Relaxed structures: CuFePt2F12

A uniaxial stress strained CuFePt2F12 along [100]. Positive strain is tensile. Indices refer to the conventional cell of the ordered crystal (P-1). On the hexagonal axes of the simpler crystal in which Fe and Cu aren't told apart, [100] is of the type <11-20>. The atoms and the rest of the lattice relaxed, so that the only stress is the imposed one.

CuFePt2F12 (P-1), spin-polarized, relaxed in PBEsol (GPAW) (doubtful):
{"group": "P-1", "cell": {"a": 5.067, "b": 5.451, "c": 8.77, "alpha": 74.41, "beta": 90.0, "gamma": 62.31}, "sites": [["Cu", "1f", 0.5, 0, 0.5], ["F", "2i", 0.1809, 0.2554, 0.3035], ["F", "2i", 0.194, 0.2472, 0.9458], ["F", "2i", 0.2429, 0.2524, 0.6316], ["F", "2i", 0.2618, 0.7497, 0.8778], ["F", "2i", 0.3051, 0.752, 0.1907], ["F", "2i", 0.3061, 0.7448, 0.5649], ["Fe", "1a", 0, 0, 0], ["Pt", "2i", 0.2512, 0.4987, 0.7528]]}

CuFePt2F12 (P-1), -0.75% uniaxial strain along [100], spin-polarized, relaxed in PBEsol (GPAW):
{"group": "P-1", "cell": {"a": 5.029, "b": 5.449, "c": 8.764, "alpha": 105.4, "beta": 90.0, "gamma": 117.46}, "sites": [["Cu", "1f", 0.5, 0, 0.5], ["F", "2i", 0.1827, 0.745, 0.3028], ["F", "2i", 0.1951, 0.7522, 0.9464], ["F", "2i", 0.2406, 0.7476, 0.6317], ["F", "2i", 0.264, 0.2502, 0.8778], ["F", "2i", 0.3037, 0.2473, 0.1912], ["F", "2i", 0.3052, 0.256, 0.5645], ["Fe", "1a", 0, 0, 0], ["Pt", "2i", 0.2511, 0.5013, 0.7529]]}

CuFePt2F12 (P-1), -1.5% uniaxial strain along [100], spin-polarized, relaxed in PBEsol (GPAW):
{"group": "P-1", "cell": {"a": 4.991, "b": 5.448, "c": 8.76, "alpha": 74.76, "beta": 90.0, "gamma": 62.77}, "sites": [["Cu", "1f", 0.5, 0, 0.5], ["F", "2i", 0.1845, 0.2547, 0.3021], ["F", "2i", 0.1963, 0.2484, 0.9469], ["F", "2i", 0.2386, 0.2526, 0.6318], ["F", "2i", 0.266, 0.7497, 0.8778], ["F", "2i", 0.3021, 0.7532, 0.1917], ["F", "2i", 0.3042, 0.7435, 0.564], ["Fe", "1a", 0, 0, 0], ["Pt", "2i", 0.2511, 0.4988, 0.7529]]}

CuFePt2F12 (P-1), -2.25% uniaxial strain along [100], spin-polarized, relaxed in PBEsol (GPAW) (doubtful):
{"group": "P-1", "cell": {"a": 4.953, "b": 5.447, "c": 8.759, "alpha": 105.12, "beta": 90.01, "gamma": 117.0}, "sites": [["Cu", "1f", 0.5, 0, 0.5], ["F", "2i", 0.1867, 0.746, 0.3015], ["F", "2i", 0.1975, 0.7509, 0.9474], ["F", "2i", 0.2365, 0.7469, 0.6318], ["F", "2i", 0.2676, 0.25, 0.8777], ["F", "2i", 0.301, 0.2467, 0.1922], ["F", "2i", 0.3028, 0.2565, 0.5634], ["Fe", "1a", 0, 0, 0], ["Pt", "2i", 0.2507, 0.5008, 0.7528]]}

CuFePt2F12 (P-1), -2.25% uniaxial strain along [100], other dimensions held, spin-polarized, relaxed in PBEsol (GPAW):
{"group": "P-1", "cell": {"a": 4.953, "b": 5.424, "c": 8.768, "alpha": 105.66, "beta": 90.0, "gamma": 117.15}, "sites": [["Cu", "1f", 0.5, 0, 0.5], ["F", "2i", 0.1893, 0.7465, 0.3001], ["F", "2i", 0.1998, 0.7519, 0.9489], ["F", "2i", 0.2362, 0.7455, 0.6322], ["F", "2i", 0.2674, 0.2493, 0.8776], ["F", "2i", 0.2989, 0.2532, 0.5614], ["F", "2i", 0.3002, 0.2495, 0.1938], ["Fe", "1a", 0, 0, 0], ["Pt", "2i", 0.25, 0.4995, 0.7528]]}
